Relaxed structures: Pb3STe2

In Pb3STe2, every Pb atom was replaced by In or Sn. Each began in the structure of Pb3STe2, and the atoms and the lattice relaxed within its symmetry.

Pb3STe2 (P-3m1), relaxed in PBEsol (VASP):
{"group": "P-3m1", "cell": {"a": 4.427, "c": 10.83}, "sites": [["Pb", "1b", 0, 0, 0.5], ["Pb", "2d", "1/3", "2/3", 0.8566], ["S", "1a", 0, 0, 0], ["Te", "2d", "1/3", "2/3", 0.3222]]}

Pb3STe2 (P-3m1), relaxed in revTPSS (VASP):
{"group": "P-3m1", "cell": {"a": 4.461, "c": 10.886}, "sites": [["Pb", "1b", 0, 0, 0.5], ["Pb", "2d", "1/3", "2/3", 0.8572], ["S", "1a", 0, 0, 0], ["Te", "2d", "1/3", "2/3", 0.3218]]}

In3STe2 (P-3m1), unstable to distortion according to a learned potential, relaxed in PBEsol (VASP):
{"group": "P-3m1", "cell": {"a": 4.237, "c": 10.29}, "sites": [["In", "1b", 0, 0, 0.5], ["In", "2d", "1/3", "2/3", 0.8583], ["S", "1a", 0, 0, 0], ["Te", "2d", "1/3", "2/3", 0.328]]}

In3STe2 (P-3m1), unstable to distortion according to a learned potential, relaxed in PBE (Quantum ESPRESSO):
{"group": "P-3m1", "cell": {"a": 4.291, "c": 10.485}, "sites": [["In", "1b", 0, 0, 0.5], ["In", "2d", "1/3", "2/3", 0.8573], ["S", "1a", 0, 0, 0], ["Te", "2d", "1/3", "2/3", 0.3308]]}

Sn3STe2 (P-3m1), relaxed in revTPSS (VASP):
{"group": "P-3m1", "cell": {"a": 4.358, "c": 10.526}, "sites": [["S", "1a", 0, 0, 0], ["Sn", "1b", 0, 0, 0.5], ["Sn", "2d", "1/3", "2/3", 0.8596], ["Te", "2d", "1/3", "2/3", 0.32]]}

In3STe2 (P-3m1), held on the lattice of Pb3STe2, relaxed in PBEsol (VASP):
{"group": "P-3m1", "cell": {"a": 4.427, "c": 10.826}, "sites": [["In", "1b", 0, 0, 0.5], ["In", "2d", "1/3", "2/3", 0.8597], ["S", "1a", 0, 0, 0], ["Te", "2d", "1/3", "2/3", 0.3405]]}

In3STe2 (P-3m1), held on the lattice of Pb3STe2, relaxed in PBE (Quantum ESPRESSO):
{"group": "P-3m1", "cell": {"a": 4.504, "c": 11.038}, "sites": [["In", "1b", 0, 0, 0.5], ["In", "2d", "1/3", "2/3", 0.8599], ["S", "1a", 0, 0, 0], ["Te", "2d", "1/3", "2/3", 0.344]]}
